Mo2Ru3Ni3 (P-6m2)

The starting structure is that of WCo3 (P6_3/mmc), with W replaced by Mo and Co replaced by equal parts of Ru and Ni in one ordered arrangement.

We optimised the atoms and lattice with plane-wave r2SCAN in VASP, keeping the symmetry. We then ran the hybrid HSE06 (VASP) and RPA@r2SCAN (VASP) on the result. For comparison we relaxed it with the machine-learned potential PET-OMat-S.

Computing times, on virtual CPUs of a shared Intel Xeon server
Method | k-points | One run
r2SCAN (VASP) | 8×8×9 | not given
r2SCAN (GPAW) | 8×8×9 | 2.3 min on 8 CPUs
r2SCAN-L (VASP) | 8×8×9 | not given
r2SCAN+rVV10 (VASP) | 8×8×9 | not given
HSE06 (VASP) | 6×6×8 | not given
HSE12s (VASP) | 6×6×8 | not given
RPA@r2SCAN (VASP) | n/a | not given
PET-OMat-S | n/a | under 1 s on 1 CPU
One run is the wall time to compute the 8-atom cell from scratch, at fixed geometry with those k-points, plus any analysis of its bands, orbitals and charges, which differs between methods. HSE06 (VASP) takes its exact exchange from every second k-point along each axis. The RPA's time for a cell covers about twenty starts of its program, on the primitive cell and several k-meshes, which count as one run.

The properties listed below are for a state with no moment on Ni. The RPA's numerical error is about 5 meV per atom in a crystal with a clear gap and 15 in one without, or at times three times that, so it doesn't resolve smaller differences. Its formation energies count from magnetic elements whose own energies can be 0.1 to 0.2 eV per atom off. HSE06 tends to make a metal's bands too wide and its moments too large, so a GGA is often nearer to measurement. The density of states is a broadened average over interpolated bands, and can be 20% or more from the value at the Fermi level itself.

The crystal is hexagonal (P-6m2). Its primitive cell in extended XYZ format, in Å:
8
Lattice="5.3548 0 0 -2.6774 4.6374 0 0 0 4.1713" pbc="T T T"
Ni 4.018 0.772 2.086
Ni 1.337 0.772 2.086
Ni 2.677 3.093 2.086
Mo 0 0 0
Mo 0 3.092 2.086
Ru 2.677 0.048 0
Ru 3.974 2.295 0
Ru 1.381 2.295 0

Property | Method and value
Formation energy (eV/atom) | r2SCAN gives −0.023, RPA@r2SCAN gives −0.040, PET-OMat-S gives −0.031
Volume per atom (Å³) | r2SCAN gives 12.95, PET-OMat-S gives 13.16
Bulk modulus (GPa) | PET-OMat-S gives 252
Density of states at E_F (states/eV per atom) | r2SCAN gives 0.77, HSE06 gives 0.45

It has no band gap in r2SCAN, and the states at the Fermi level are mainly Ni d and Ru d. It has none in HSE06 or HSE12s either.

At 0 K, PET-OMat-S finds no imaginary vibration in a supercell of 64 atoms.